Relaxed structures: ZrSiSe4

Hydrostatic pressure was applied to ZrSiSe4. The atoms and the lattice relaxed at each pressure.

ZrSiSe4 (P-4m2), unstable to distortion according to a learned potential, relaxed in PBEsol (VASP):
{"group": "P-4m2", "cell": {"a": 4.413, "c": 6.862}, "sites": [["Se", "2g", 0, 0.5, 0.3248], ["Se", "2g", 0, 0.5, 0.8083], ["Si", "1c", 0.5, 0.5, 0.5], ["Zr", "1a", 0, 0, 0]]}

ZrSiSe4 (P-4m2), at 1 GPa, relaxed in PBEsol (VASP):
{"group": "P-4m2", "cell": {"a": 4.398, "c": 6.813}, "sites": [["Se", "2g", 0, 0.5, 0.3239], ["Se", "2g", 0, 0.5, 0.8069], ["Si", "1c", 0.5, 0.5, 0.5], ["Zr", "1a", 0, 0, 0]]}

ZrSiSe4 (P-4m2), at 2 GPa, relaxed in PBEsol (VASP):
{"group": "P-4m2", "cell": {"a": 4.384, "c": 6.768}, "sites": [["Se", "2g", 0, 0.5, 0.3231], ["Se", "2g", 0, 0.5, 0.8056], ["Si", "1c", 0.5, 0.5, 0.5], ["Zr", "1a", 0, 0, 0]]}

ZrSiSe4 (P-4m2), at 4 GPa, relaxed in PBEsol (VASP):
{"group": "P-4m2", "cell": {"a": 4.356, "c": 6.692}, "sites": [["Se", "2g", 0, 0.5, 0.3217], ["Se", "2g", 0, 0.5, 0.8032], ["Si", "1c", 0.5, 0.5, 0.5], ["Zr", "1a", 0, 0, 0]]}
